Relaxed structures: BaSrPt2As2

In BaSrPt2As2, one Ba atom in 4 was replaced by K, Ca or Lu. All runs used one cell of 24 atoms, in which the atoms and the lattice relaxed.

K substituting for Ba in BaSrPt2As2 (P-3m1), 1 in 4, relaxed in PBEsol (VASP):
{"group": "P-3m1", "cell": {"a": 8.491, "c": 9.337}, "sites": [["As", "2d", "1/3", "2/3", 0.2531], ["As", "6i", 0.1662, 0.3324, 0.7384], ["Ba", "3e", 0, 0.5, 0], ["K", "1a", 0, 0, 0], ["Pt", "2d", "1/3", "2/3", 0.7408], ["Pt", "6i", 0.1669, 0.3338, 0.2657], ["Sr", "1b", 0, 0, 0.5], ["Sr", "3f", 0, 0.5, 0.5]]}

Ca substituting for Ba in BaSrPt2As2 (P-3m1), 1 in 4, relaxed in PBEsol (VASP):
{"group": "P-3m1", "cell": {"a": 8.505, "c": 9.143}, "sites": [["As", "2d", "1/3", "2/3", 0.2703], ["As", "6i", 0.1653, 0.3305, 0.7497], ["Ba", "3e", 0, 0.5, 0], ["Ca", "1a", 0, 0, 0], ["Pt", "2d", "1/3", "2/3", 0.7381], ["Pt", "6i", 0.1659, 0.3318, 0.2563], ["Sr", "1b", 0, 0, 0.5], ["Sr", "3f", 0, 0.5, 0.5]]}

Lu substituting for Ba in BaSrPt2As2 (P-3m1), 1 in 4, relaxed in PBEsol (VASP):
{"group": "P-3m1", "cell": {"a": 8.525, "c": 8.954}, "sites": [["As", "2d", "1/3", "2/3", 0.2723], ["As", "6i", 0.164, 0.328, 0.7569], ["Ba", "3e", 0, 0.5, 0], ["Lu", "1a", 0, 0, 0], ["Pt", "2d", "1/3", "2/3", 0.7419], ["Pt", "6i", 0.165, 0.33, 0.2518], ["Sr", "1b", 0, 0, 0.5], ["Sr", "3f", 0, 0.5, 0.5]]}
